Relaxed structures: ScAl3O6

One point defect at a time was put into ScAl3O6: O vacancy (next to 3 Al and 1 Sc); Al vacancy (site 2 of 3). The perfect cell has 30 atoms. Its lattice was held, and the atoms relaxed.

A neutral O vacancy (next to 3 Al and 1 Sc) in ScAl3O6 (Cm), 30-atom cell, relaxed in PBEsol:
29
Lattice="6.3598 -2.8057 -0.0096 -4.0397 -5.6568 0.0096 0.8792 3.2739 -6.1068" pbc="T T T"
O 4.292 -1.846 -5.293
O 3.517 0.945 -5.293
O -1.34 -1.936 -5.214
Sc 5.597 0.005 -5.082
Sc 0.758 -2.838 -5.038
Sc -0.055 -0.032 -5.002
O 2.353 -3.909 -4.804
O 1.553 -1.094 -4.779
O 0.786 1.697 -4.77
Al -1.736 -3.503 -3.974
Al 3.854 -3.502 -3.982
Al 3.09 -0.654 -4.017
O 4.774 -0.191 -3.202
O -0.047 -3.028 -3.145
O 2.41 0.649 -2.864
O 3.965 -4.975 -2.805
O 3.192 -2.166 -2.848
Al -0.615 -1.507 -2.183
Al 0.105 -4.509 -1.996
Al 4.924 -1.667 -2.045
O 2.518 -6.876 -1.326
O 1.765 -4.045 -1.303
O 0.986 -1.193 -1.332
Al 3.167 -5.194 -1.106
Al -2.386 -5.146 -1.081
Al 2.375 -2.333 -1.108
O 4.566 -3.316 -1.004
O -0.333 -6.218 -0.948
O -1.189 -3.567 -0.882

A neutral Al vacancy (site 2 of 3) in ScAl3O6 (Cm), 30-atom cell, spin-polarized, relaxed in PBEsol:
29
Lattice="6.3598 -2.8057 -0.0096 -4.0397 -5.6568 0.0096 0.8792 3.2739 -6.1068" pbc="T T T"
O -1.176 -2.042 -5.384
O 4.29 -1.65 -5.362
O 3.499 0.968 -5.269
Sc 5.682 0.064 -5.072
Sc 0.861 -2.791 -5.044
Sc -0.335 -0.085 -4.973
O 1.493 -0.985 -4.857
O 0.779 1.632 -4.836
O 2.468 -3.855 -4.622
Al -1.708 -3.494 -4.121
Al 3.106 -0.672 -4.138
O -0.028 -3.029 -3.208
O 4.813 -0.216 -3.235
O -0.679 -0.197 -3.043
O -1.617 -5.006 -2.847
O 3.082 -1.99 -2.767
O 3.979 -5.17 -2.707
Al 0.111 -4.533 -2.085
Al 4.912 -1.694 -2.051
Al -0.683 -1.7 -2.027
O 1.727 -4.077 -1.335
O 0.97 -1.294 -1.262
O 2.496 -6.917 -1.197
Al -2.426 -5.25 -1.134
Al 3.102 -5.204 -1.053
O -0.252 -6.166 -0.988
O -1.146 -3.324 -0.973
O 4.397 -3.233 -0.972
Al 2.411 -2.426 -1.044
